Relaxed structures: Fe2B

One point defect at a time was put into Fe2B: Fe-on-B antisite; B-on-Fe antisite. The perfect cell has 24 atoms. Its lattice was held, and the atoms relaxed.

A neutral Fe-on-B antisite in Fe2B (I4/mcm), 24-atom cell, spin-polarized, relaxed in PBEsol (GPAW):
{"group": "I422", "cell": {"a": 7.083, "c": 8.359}, "sites": [["B", "2b", 0, 0, 0.5], ["B", "4c", 0, 0.5, 0], ["B", "4d", 0, 0.5, 0.25], ["B", "4e", 0, 0, 0.2503], ["Fe", "2a", 0, 0, 0], ["Fe", "16k", 0.0854, 0.2487, 0.3747], ["Fe", "16k", 0.088, 0.2609, 0.8719]]}

A neutral B-on-Fe antisite in Fe2B (I4/mcm), 24-atom cell, spin-polarized, relaxed in PBEsol (GPAW):
24
Lattice="0 -5.0084 -4.1794 5.0084 0 4.1794 -5.0084 0 4.1794" pbc="T T T"
B 0.013 -4.994 -3.129
B -0.031 -4.976 -1.039
Fe -3.306 -4.201 0.015
Fe 1.665 -4.196 0.015
Fe -0.819 -3.318 0.015
Fe 0.845 -1.662 0.015
B -2.481 -2.539 1.047
B -0.031 -4.976 1.069
B 2.51 -2.503 1.051
Fe -1.681 -4.196 2.134
Fe 3.327 -4.196 2.075
Fe -4.154 -3.334 2.089
Fe 0.855 -3.334 2.121
Fe -0.821 -1.673 2.115
Fe 1.625 -0.894 2.246
B 0.013 -4.994 3.159
B -2.498 -2.503 3.159
B 2.528 -2.539 3.162
Fe -0.749 -3.249 4.194
B 0.401 -1.487 4.194
Fe -1.692 -0.822 4.194
Fe 3.336 -0.847 4.194
Fe 1.625 -0.894 6.142
Fe -0.821 -1.673 6.274
